Relaxed structures: Sr2Cu3O5

In Sr2Cu3O5, a fraction x of the Sr atoms was replaced by Ba. Every composition used one cell of 10 atoms with 2 of these sites, and the atoms and the lattice relaxed.

Sr2Cu3O5 (Cmmm), relaxed in SOGGA (VASP):
{"group": "Cmmm", "cell": {"a": 3.897, "b": 19.242, "c": 3.446}, "sites": [["Cu", "2c", 0, 0.5, 0.5], ["Cu", "4j", 0, 0.3009, 0.5], ["O", "2d", 0, 0, 0.5], ["O", "4j", 0, 0.2029, 0.5], ["O", "4j", 0, 0.3988, 0.5], ["Sr", "4i", 0, 0.101, 0]]}

Sr2Cu3O5 (Cmmm), relaxed in HISS+SOC (our DFT code):
{"group": "Cmmm", "cell": {"a": 3.908, "b": 19.295, "c": 3.452}, "sites": [["Cu", "2c", 0, 0.5, 0.5], ["Cu", "4j", 0, 0.3003, 0.5], ["O", "2d", 0, 0, 0.5], ["O", "4j", 0, 0.2031, 0.5], ["O", "4j", 0, 0.3971, 0.5], ["Sr", "4i", 0, 0.1009, 0]]}

BaSrCu3O5 (Amm2), relaxed in SOGGA (VASP):
{"group": "Amm2", "cell": {"a": 3.62, "b": 3.934, "c": 19.304}, "sites": [["Ba", "2a", 0, 0, 0.8987], ["Cu", "2b", 0.5, 0, 0.3001], ["Cu", "2b", 0.5, 0, 0.501], ["Cu", "2b", 0.5, 0, 0.6975], ["O", "2b", 0.5, 0, 0.0047], ["O", "2b", 0.5, 0, 0.202], ["O", "2b", 0.5, 0, 0.3991], ["O", "2b", 0.5, 0, 0.6011], ["O", "2b", 0.5, 0, 0.7937], ["Sr", "2a", 0, 0, 0.1022]]}

BaSrCu3O5 (Amm2), relaxed in HSE06 (our DFT code):
{"group": "Amm2", "cell": {"a": 3.656, "b": 3.973, "c": 19.447}, "sites": [["Ba", "2a", 0, 0, 0.8989], ["Cu", "2b", 0.5, 0, 0.2991], ["Cu", "2b", 0.5, 0, 0.5016], ["Cu", "2b", 0.5, 0, 0.6981], ["O", "2b", 0.5, 0, 0.0047], ["O", "2b", 0.5, 0, 0.2019], ["O", "2b", 0.5, 0, 0.3975], ["O", "2b", 0.5, 0, 0.6025], ["O", "2b", 0.5, 0, 0.7936], ["Sr", "2a", 0, 0, 0.1021]]}

BaSrCu3O5 (Amm2), relaxed in HISS+SOC (our DFT code):
{"group": "Amm2", "cell": {"a": 3.637, "b": 3.948, "c": 19.422}, "sites": [["Ba", "2a", 0, 0, 0.899], ["Cu", "2b", 0.5, 0, 0.299], ["Cu", "2b", 0.5, 0, 0.5017], ["Cu", "2b", 0.5, 0, 0.6981], ["O", "2b", 0.5, 0, 0.0047], ["O", "2b", 0.5, 0, 0.202], ["O", "2b", 0.5, 0, 0.3968], ["O", "2b", 0.5, 0, 0.603], ["O", "2b", 0.5, 0, 0.7934], ["Sr", "2a", 0, 0, 0.1022]]}

BaSrCu3O5 (Amm2), relaxed in LDA (SIESTA):
{"group": "Amm2", "cell": {"a": 3.592, "b": 3.917, "c": 19.187}, "sites": [["Ba", "2a", 0, 0, 0.8986], ["Cu", "2b", 0.5, 0, 0.2998], ["Cu", "2b", 0.5, 0, 0.5011], ["Cu", "2b", 0.5, 0, 0.6974], ["O", "2b", 0.5, 0, 0.0053], ["O", "2b", 0.5, 0, 0.2014], ["O", "2b", 0.5, 0, 0.3992], ["O", "2b", 0.5, 0, 0.601], ["O", "2b", 0.5, 0, 0.7938], ["Sr", "2a", 0, 0, 0.1025]]}

Ba2Cu3O5 (Cmmm), relaxed in HSE06 (our DFT code):
{"group": "Cmmm", "cell": {"a": 3.998, "b": 19.507, "c": 3.834}, "sites": [["Ba", "4i", 0, 0.1025, 0], ["Cu", "2c", 0, 0.5, 0.5], ["Cu", "4j", 0, 0.3008, 0.5], ["O", "2d", 0, 0, 0.5], ["O", "4j", 0, 0.2051, 0.5], ["O", "4j", 0, 0.3976, 0.5]]}

Ba2Cu3O5 (Cmmm), relaxed in HISS+SOC (our DFT code):
{"group": "Cmmm", "cell": {"a": 3.977, "b": 19.452, "c": 3.819}, "sites": [["Ba", "4i", 0, 0.1024, 0], ["Cu", "2c", 0, 0.5, 0.5], ["Cu", "4j", 0, 0.3008, 0.5], ["O", "2d", 0, 0, 0.5], ["O", "4j", 0, 0.2052, 0.5], ["O", "4j", 0, 0.3973, 0.5]]}

Ba2Cu3O5 (Cmmm), relaxed in LDA (SIESTA):
{"group": "Cmmm", "cell": {"a": 3.936, "b": 19.24, "c": 3.779}, "sites": [["Ba", "4i", 0, 0.1029, 0], ["Cu", "2c", 0, 0.5, 0.5], ["Cu", "4j", 0, 0.3017, 0.5], ["O", "2d", 0, 0, 0.5], ["O", "4j", 0, 0.205, 0.5], ["O", "4j", 0, 0.3993, 0.5]]}
